Relaxed structures: GaAl5P2Sb4

One point defect at a time was put into GaAl5P2Sb4: Sb vacancy (site 2 of 4); Ga interstitial. The perfect cell has 36 atoms. Its lattice was held, and the atoms relaxed.

A neutral Sb vacancy (site 2 of 4) in GaAl5P2Sb4 (Cm), 36-atom cell, spin-polarized, relaxed in PBEsol (VASP):
35
Lattice="-7.7385 -6.2686 0.0179 7.7385 -6.2686 -0.0179 -2.7233 0 9.645" pbc="T T T"
Ga -3.492 -6.303 0.648
Ga 4.246 -4.144 0.63
Ga 4.122 -8.358 0.765
Al 0.492 -10.481 1.336
Al 0.492 -6.235 1.336
Al 0.494 -2.09 1.322
P 0.266 -8.358 2.606
P -7.433 -6.297 2.62
P 0.305 -4.151 2.602
P -3.204 -10.479 3.058
P -3.204 -6.237 3.058
P -3.215 -2.09 3.114
Al -2.016 -8.358 3.473
Al 5.798 -6.284 3.591
Al -1.941 -4.164 3.609
Al 2.257 -8.358 4.071
Al -5.492 -6.251 4.105
Al 2.247 -4.196 4.087
Sb -5.328 -8.358 5.734
Sb 1.829 -6.317 5.697
Sb -5.909 -4.131 5.715
Sb -1.569 -4.199 6.243
Sb -9.308 -6.248 6.261
Al -0.614 -10.1 6.973
Al -0.614 -6.617 6.973
Al -0.024 -2.09 6.953
Al -2.975 -8.358 7.238
Al 3.822 -6.292 7.475
Al -3.916 -4.155 7.493
Sb -3.922 -10.34 8.941
Sb -3.922 -6.376 8.941
Sb -4.086 -2.09 9.108
Sb -7.669 -8.358 9.641
Sb 0.063 -6.272 9.611
Sb -7.675 -4.176 9.629

A neutral Ga interstitial in GaAl5P2Sb4 (Cm), 36-atom cell, relaxed in PBEsol (VASP):
37
Lattice="-7.7385 -6.2686 0.0179 7.7385 -6.2686 -0.0179 -2.7233 0 9.645" pbc="T T T"
Sb 2.827 -6.191 0.021
Sb -4.912 -4.257 0.039
Ga 4.146 -8.358 0.742
Ga -3.541 -6.356 0.791
Ga 4.197 -4.091 0.773
Al 0.466 -2.09 1.342
Al 0.492 -10.572 1.388
Al 0.492 -6.144 1.388
P 0.356 -8.358 2.496
P -7.429 -6.331 2.64
P 0.309 -4.117 2.623
P -3.148 -10.453 3.096
P -3.148 -6.263 3.096
P -3.176 -2.09 3.076
Al -1.918 -8.358 3.498
Al 5.781 -6.29 3.537
Al -1.957 -4.158 3.555
Al 2.3 -8.358 3.971
Al -5.427 -6.256 4.018
Al 2.311 -4.192 4
Sb -5.718 -8.358 5.57
Sb 2.05 -6.279 5.585
Sb -5.688 -4.168 5.603
Sb -1.557 -8.358 6.174
Sb -9.316 -6.27 6.207
Sb -1.578 -4.178 6.189
Al -0.197 -10.469 6.977
Al -0.197 -6.247 6.977
Al -0.215 -2.09 6.961
Al -3.903 -8.358 7.435
Al 3.89 -6.296 7.468
Al -3.849 -4.151 7.486
Sb -4.046 -10.465 9.06
Sb -4.046 -6.252 9.06
Sb -4.072 -2.09 9.086
Ga -1.778 -8.358 9.247
Sb -7.71 -8.358 9.646
